Monoclinic Li3Al2NiO6 from first principles

Li3Al2NiO6 was modelled from LiGaO2 (R-3m) by replacing 66.7% of the Ga by Al in an ordered pattern, then replacing Ga by Ni.

VASP relaxed the cell in PBEsol, with PBE PAW potentials (Li_sv, O, Al, Ni), a 520 eV cutoff, Gaussian smearing of 0.1 eV. That geometry also served for LDA+U (GPAW; U = 6.2 eV on Ni 3d). A copy was also relaxed with the machine-learned potential PET-OMat-S.

Computing times, on virtual CPUs of a shared server
Method | k-points | One run
PBEsol (VASP) | 8×8×7 | not given
LDA+U (GPAW) | 8×8×7 | 6.5 min on 8 CPUs
MS2 (GPAW) | 8×8×7 | 27 min on 8 CPUs
PET-OMat-S | n/a | under 1 s on 1 CPU
One run is the wall time to compute the 12-atom cell from scratch, at fixed geometry with those k-points, plus any analysis of its bands, orbitals and charges, which differs between methods.

Bulk Li3Al2NiO6 was computed with parallel spins. At its relaxed geometry under PBEsol, one antiparallel start ends within 15 meV per magnetic atom, so the true order is left open.

The crystal is monoclinic (C2/m). Its primitive cell in extended XYZ format, in Å:
12
Lattice="4.1695 2.4707 -0.0305 4.1695 -2.4707 0.0305 0 1.706 -4.7561" pbc="T T T"
Li 8.256 0 0
Li 2.78 0 0
Li 5.643 0 0
O 4.181 2.506 -3.411
O 2.78 0.135 -3.458
O 5.548 0.036 -3.381
O 4.181 -0.8 -1.345
O 2.78 1.571 -1.298
O 5.548 1.67 -1.375
Al 1.406 0.853 -2.378
Al 4.153 0.853 -2.378
Ni 6.949 0.853 -2.378

Band gap (eV): PBEsol gives 0.31, LDA+U gives 0.98
Formation energy (eV/atom): PBEsol gives −2.339
Spin moment per atom (μB): PBEsol gives 0.08, LDA+U gives 0.08
Volume per atom (Å³): PBEsol gives 8.13, PET-OMat-S gives 8.39

In PBEsol the valence edge is mainly Ni d and O p; the conduction edge is mainly Ni d and O p.

At 0 K, PET-OMat-S finds no imaginary vibration at the zone centre.